Relaxed structures: InB3N2P2

Biaxial strain was applied to InB3N2P2 in the (010) plane. Positive strain is tensile. Indices refer to the conventional cell of the ordered crystal (Pmm2). The atoms and the rest of the lattice relaxed, so that the only stress is the imposed one.

InB3N2P2 (Pmm2), -3% biaxial strain in the (010) plane, relaxed in r2SCAN+rVV10 (VASP):
{"group": "Pmm2", "cell": {"a": 2.972, "b": 6.716, "c": 5.343}, "sites": [["B", "1a", 0, 0, 0.0123], ["B", "1c", 0.5, 0, 0.5111], ["B", "1d", 0.5, 0.5, 0.4843], ["In", "1b", 0, 0.5, 0.9802], ["N", "1b", 0, 0.5, 0.6045], ["N", "1d", 0.5, 0.5, 0.2259], ["P", "1a", 0, 0, 0.3413], ["P", "1c", 0.5, 0, 0.8404]]}

InB3N2P2 (Pmm2), -3% biaxial strain in the (010) plane, relaxed in rev-vdW-DF2 (VASP):
{"group": "Pmm2", "cell": {"a": 2.981, "b": 6.662, "c": 5.367}, "sites": [["B", "1a", 0, 0, 0.0138], ["B", "1c", 0.5, 0, 0.5126], ["B", "1d", 0.5, 0.5, 0.4835], ["In", "1b", 0, 0.5, 0.9783], ["N", "1b", 0, 0.5, 0.6021], ["N", "1d", 0.5, 0.5, 0.2253], ["P", "1a", 0, 0, 0.3426], ["P", "1c", 0.5, 0, 0.8417]]}

InB3N2P2 (Pmm2), -1.5% biaxial strain in the (010) plane, relaxed in r2SCAN+rVV10 (VASP):
{"group": "Pmm2", "cell": {"a": 3.018, "b": 6.707, "c": 5.426}, "sites": [["B", "1a", 0, 0, 0.0132], ["B", "1c", 0.5, 0, 0.5117], ["B", "1d", 0.5, 0.5, 0.4813], ["In", "1b", 0, 0.5, 0.9806], ["N", "1b", 0, 0.5, 0.6044], ["N", "1d", 0.5, 0.5, 0.225], ["P", "1a", 0, 0, 0.3423], ["P", "1c", 0.5, 0, 0.8415]]}

InB3N2P2 (Pmm2), -1.5% biaxial strain in the (010) plane, relaxed in rev-vdW-DF2 (VASP):
{"group": "Pmm2", "cell": {"a": 3.027, "b": 6.653, "c": 5.45}, "sites": [["B", "1a", 0, 0, 0.0147], ["B", "1c", 0.5, 0, 0.5132], ["B", "1d", 0.5, 0.5, 0.4806], ["In", "1b", 0, 0.5, 0.9788], ["N", "1b", 0, 0.5, 0.6019], ["N", "1d", 0.5, 0.5, 0.2245], ["P", "1a", 0, 0, 0.3436], ["P", "1c", 0.5, 0, 0.8427]]}

InB3N2P2 (Pmm2), +1.5% biaxial strain in the (010) plane, relaxed in r2SCAN+rVV10 (VASP):
{"group": "Pmm2", "cell": {"a": 3.11, "b": 6.678, "c": 5.591}, "sites": [["B", "1a", 0, 0, 0.0165], ["B", "1c", 0.5, 0, 0.5145], ["B", "1d", 0.5, 0.5, 0.4736], ["In", "1b", 0, 0.5, 0.9801], ["N", "1b", 0, 0.5, 0.6022], ["N", "1d", 0.5, 0.5, 0.222], ["P", "1a", 0, 0, 0.3458], ["P", "1c", 0.5, 0, 0.8453]]}

InB3N2P2 (Pmm2), +1.5% biaxial strain in the (010) plane, relaxed in rev-vdW-DF2 (VASP):
{"group": "Pmm2", "cell": {"a": 3.12, "b": 6.611, "c": 5.616}, "sites": [["B", "1a", 0, 0, 0.017], ["B", "1c", 0.5, 0, 0.515], ["B", "1d", 0.5, 0.5, 0.474], ["In", "1b", 0, 0.5, 0.9792], ["N", "1b", 0, 0.5, 0.6004], ["N", "1d", 0.5, 0.5, 0.2227], ["P", "1a", 0, 0, 0.3463], ["P", "1c", 0.5, 0, 0.8455]]}

InB3N2P2 (Pmm2), +3% biaxial strain in the (010) plane, relaxed in r2SCAN+rVV10 (VASP):
{"group": "Pmm2", "cell": {"a": 3.156, "b": 6.648, "c": 5.674}, "sites": [["B", "1a", 0, 0, 0.0181], ["B", "1c", 0.5, 0, 0.5158], ["B", "1d", 0.5, 0.5, 0.4698], ["In", "1b", 0, 0.5, 0.9799], ["N", "1b", 0, 0.5, 0.601], ["N", "1d", 0.5, 0.5, 0.2207], ["P", "1a", 0, 0, 0.3475], ["P", "1c", 0.5, 0, 0.8472]]}

InB3N2P2 (Pmm2), +3% biaxial strain in the (010) plane, relaxed in rev-vdW-DF2 (VASP):
{"group": "Pmm2", "cell": {"a": 3.166, "b": 6.581, "c": 5.699}, "sites": [["B", "1a", 0, 0, 0.0193], ["B", "1c", 0.5, 0, 0.5169], ["B", "1d", 0.5, 0.5, 0.4694], ["In", "1b", 0, 0.5, 0.9785], ["N", "1b", 0, 0.5, 0.5982], ["N", "1d", 0.5, 0.5, 0.2208], ["P", "1a", 0, 0, 0.3487], ["P", "1c", 0.5, 0, 0.8481]]}

InB3N2P2 (Pmm2), +3% biaxial strain in the (010) plane, other dimensions held, relaxed in r2SCAN+rVV10 (VASP):
{"group": "Pmm2", "cell": {"a": 3.156, "b": 6.691, "c": 5.674}, "sites": [["B", "1a", 0, 0, 0.0184], ["B", "1c", 0.5, 0, 0.5161], ["B", "1d", 0.5, 0.5, 0.4694], ["In", "1b", 0, 0.5, 0.9795], ["N", "1b", 0, 0.5, 0.6007], ["N", "1d", 0.5, 0.5, 0.2203], ["P", "1a", 0, 0, 0.3479], ["P", "1c", 0.5, 0, 0.8476]]}

InB3N2P2 (Pmm2), +3% biaxial strain in the (010) plane, other dimensions held, relaxed in rev-vdW-DF2 (VASP):
{"group": "Pmm2", "cell": {"a": 3.166, "b": 6.631, "c": 5.699}, "sites": [["B", "1a", 0, 0, 0.0196], ["B", "1c", 0.5, 0, 0.5173], ["B", "1d", 0.5, 0.5, 0.4691], ["In", "1b", 0, 0.5, 0.9781], ["N", "1b", 0, 0.5, 0.5979], ["N", "1d", 0.5, 0.5, 0.2205], ["P", "1a", 0, 0, 0.349], ["P", "1c", 0.5, 0, 0.8485]]}
